Relaxed structures: Hf2NbTe2

Sheets with different numbers of (001) layers were taken from layered Hf2NbTe2, stacked as in the bulk. Indices refer to the conventional cell of the ordered crystal (I4/mmm). Each sheet stands free in vacuum, and its atoms and in-plane lattice relaxed.

A sheet of Hf2NbTe2 (I4/mmm), 1 layer, relaxed in r2SCAN+D3(BJ) (VASP):
5
Lattice="3.6402 0 0 0 3.6402 0 0 0 18.9835" pbc="T T F"
Te 0 0 6.516
Hf 1.82 1.82 7.925
Nb 0 0 9.492
Hf 1.82 1.82 11.058
Te 0 0 12.467

A sheet of Hf2NbTe2 (I4/mmm), 1 layer, relaxed in rev-vdW-DF2 (VASP):
5
Lattice="3.642 0 0 0 3.642 0 0 0 18.9835" pbc="T T F"
Te 0 0 6.507
Hf 1.821 1.821 7.936
Nb 0 0 9.492
Hf 1.821 1.821 11.048
Te 0 0 12.476

A sheet of Hf2NbTe2 (I4/mmm), 2 layers, relaxed in r2SCAN+D3(BJ) (VASP):
10
Lattice="3.6371 0 0 0 3.6371 0 0 0 27.9303" pbc="T T F"
Te 0 0 6.485
Hf 1.819 1.819 7.897
Nb 0 0 9.464
Hf 1.819 1.819 11.046
Te 0 0 12.438
Te 1.819 1.819 15.492
Hf 0 0 16.884
Nb 1.819 1.819 18.466
Hf 0 0 20.033
Te 1.819 1.819 21.445

A sheet of Hf2NbTe2 (I4/mmm), 2 layers, relaxed in rev-vdW-DF2 (VASP):
10
Lattice="3.6424 0 0 0 3.6424 0 0 0 27.9303" pbc="T T F"
Te 0 0 6.512
Hf 1.821 1.821 7.943
Nb 0 0 9.498
Hf 1.821 1.821 11.072
Te 0 0 12.485
Te 1.821 1.821 15.445
Hf 0 0 16.858
Nb 1.821 1.821 18.432
Hf 0 0 19.987
Te 1.821 1.821 21.418

A sheet of Hf2NbTe2 (I4/mmm), 3 layers, relaxed in r2SCAN+D3(BJ) (VASP):
15
Lattice="3.6367 0 0 0 3.6367 0 0 0 36.877" pbc="T T F"
Te 0 0 6.465
Hf 1.818 1.818 7.876
Nb 0 0 9.444
Hf 1.818 1.818 11.024
Te 0 0 12.417
Te 1.818 1.818 15.467
Hf 0 0 16.859
Nb 1.818 1.818 18.438
Hf 0 0 20.018
Te 1.818 1.818 21.41
Te 0 0 24.46
Hf 1.818 1.818 25.853
Nb 0 0 27.433
Hf 1.818 1.818 29.001
Te 0 0 30.412

A sheet of Hf2NbTe2 (I4/mmm), 3 layers, relaxed in rev-vdW-DF2 (VASP):
15
Lattice="3.6428 0 0 0 3.6428 0 0 0 36.877" pbc="T T F"
Te 0 0 6.508
Hf 1.821 1.821 7.938
Nb 0 0 9.494
Hf 1.821 1.821 11.065
Te 0 0 12.48
Te 1.821 1.821 15.452
Hf 0 0 16.867
Nb 1.821 1.821 18.438
Hf 0 0 20.01
Te 1.821 1.821 21.425
Te 0 0 24.397
Hf 1.821 1.821 25.812
Nb 0 0 27.383
Hf 1.821 1.821 28.939
Te 0 0 30.369
